Relaxed structures: Zn2V2O7

Films of Zn2V2O7 with (110) faces were cut to different thicknesses. Each has the bulk's composition, and bare surfaces. The in-plane lattice was held at the bulk's, and all atoms relaxed.

The (110) surface of Zn2V2O7 (C2/m), 5.0 Å film, relaxed in PBEsol (VASP):
11
Lattice="4.9882 0 0 -0.7788 5.2737 0 0 0 17.2877" pbc="T T F"
O 4.109 1.025 6.582
O 1.05 3.359 6.569
Zn 2.411 4.662 7.221
V -0.096 2.35 7.342
O 3.728 3.386 8.087
O 0.779 1.59 8.644
O 2.039 5.067 9.201
V 1.654 0.829 9.945
Zn 3.356 3.791 10.066
O 2.436 2.154 10.706
O -0.271 5.094 10.718

The (110) surface of Zn2V2O7 (C2/m), 10.1 Å film, relaxed in PBEsol (VASP):
22
Lattice="4.9882 0 0 -0.7788 5.2737 0 0 0 22.3162" pbc="T T F"
O 1.08 3.33 6.503
O 4.202 0.989 6.644
Zn 2.477 4.601 7.169
V -0.027 2.352 7.358
O 3.795 3.368 8.129
O 0.95 1.677 8.649
O 1.881 4.887 9.042
V 1.691 0.734 9.901
Zn 3.276 3.721 10.162
O 0.318 0.009 10.694
O 2.563 1.931 10.753
O -0.226 2.838 11.563
O 2.019 4.76 11.622
Zn 4.049 1.047 12.154
V 0.645 4.035 12.415
O -0.323 5.155 13.274
O 1.386 3.092 13.668
O 3.53 1.401 14.187
V 2.363 2.417 14.959
Zn 4.848 0.168 15.147
O 3.123 3.78 15.672
O 1.257 1.439 15.814

The (110) surface of Zn2V2O7 (C2/m), 15.1 Å film, relaxed in PBEsol (VASP):
33
Lattice="4.9882 0 0 -0.7788 5.2737 0 0 0 27.3446" pbc="T T F"
O 1.076 3.288 6.492
O 4.181 0.974 6.623
Zn 2.461 4.58 7.128
V -0.046 2.328 7.349
O 3.781 3.367 8.103
O 0.891 1.646 8.664
O 1.84 4.885 8.987
V 1.687 0.711 9.898
Zn 3.261 3.732 10.124
O 2.594 1.936 10.671
O -0.479 5.259 10.711
O 1.983 4.772 11.539
O -0.198 2.815 11.656
Zn 4.061 1.005 12.103
V 0.669 4.042 12.444
O -0.296 5.117 13.35
O 1.558 3.179 13.672
O 3.411 1.242 13.995
V 2.446 2.317 14.901
Zn 4.822 0.08 15.242
O 3.314 3.544 15.689
O 1.133 1.586 15.805
O 3.594 1.1 16.634
O 0.521 4.422 16.673
Zn -0.146 2.626 17.22
V 2.207 0.374 17.447
O 1.275 1.474 18.358
O 2.225 4.712 18.681
O 4.323 2.991 19.242
V 3.161 4.03 19.995
Zn 0.654 1.779 20.216
O 4.702 0.111 20.722
O 2.039 3.071 20.852
